Crystal record: UPtAs2 (P4/nmm)

UPtAs2 was built from UPdAs2 (P4/nmm) by replacing Pd by Pt.

We optimised the atoms and lattice with plane-wave PBEsol in our DFT code, keeping the symmetry. We then ran the hybrid HSE06 (our DFT code) on the result.

Computing times, on virtual CPUs of a shared AMD EPYC server
Method | k-points | One run
PBEsol (our DFT code) | 9×9×4 | 90 s on 2 CPUs
SCAN+rVV10 (VASP) | 9×9×4 | not given
r2SCAN (VASP) | 9×9×4 | not given
HSE06 (our DFT code) | 7×7×3 | 3.1 min on 16 CPUs
One run is the wall time to compute the 8-atom cell from scratch, at fixed geometry with those k-points, plus any analysis of its bands, orbitals and charges, which differs between methods.

In compounds of U, Np and Pu the orbital moment opposes the spin and is usually the larger, so a spin moment doesn't compare with a measured moment. Several 5f metals to which DFT gives moments, such as δ-Pu and UAl2, really have no magnetic order. Spin-orbit coupling is strong in a 5f shell, and a method leaves it out unless its name or settings say otherwise. Spin-orbit coupling splits 5f bands by about 1 eV, so the gaps, masses and densities of states of a method without it are rough. PBEsol: Without a Hubbard U, the 5f levels lie too near the Fermi level, and PBEsol's volumes for magnetic 5f compounds are typically 4 to 5% below the measured ones. HSE06: A partly filled 5f shell can settle in one of several states, which need not be the lowest, nor the same in every cell. HSE06 tends to make a metal's bands too wide and its moments too large, so a GGA is often nearer to measurement. The density of states is a broadened average over interpolated bands, and can be 20% or more from the value at the Fermi level itself. Bulk UPtAs2 was computed with parallel spins. At its relaxed geometry under PBEsol, the lower of two antiparallel starts ends within 15 meV per magnetic atom, so the true order is left open.

The crystal is tetragonal, P4/nmm (No. 129, origin choice 1), with a = 3.947 Å, c = 9.284 Å. Its sites are As 2a (0, 0, 0), 2c (1/2, 0, 0.299); Pt 2b (0, 0, 1/2); U 2c (0, 1/2, 0.238).

Property | Method and value
Formation energy (eV/atom) | PBEsol gives −0.608
Spin moment per atom (μB) | PBEsol gives 0.27, HSE06 gives 0.52
Volume per atom (Å³) | PBEsol gives 18.08
Density of states at E_F (states/eV per atom) | PBEsol gives 1.48, HSE06 gives 0.44

It has no band gap in PBEsol, and the states at the Fermi level are mainly U f. It has none in HSE06 either.

At 0 K, the machine-learned potential PET-OMat-S finds no imaginary vibration in a supercell of 32 atoms.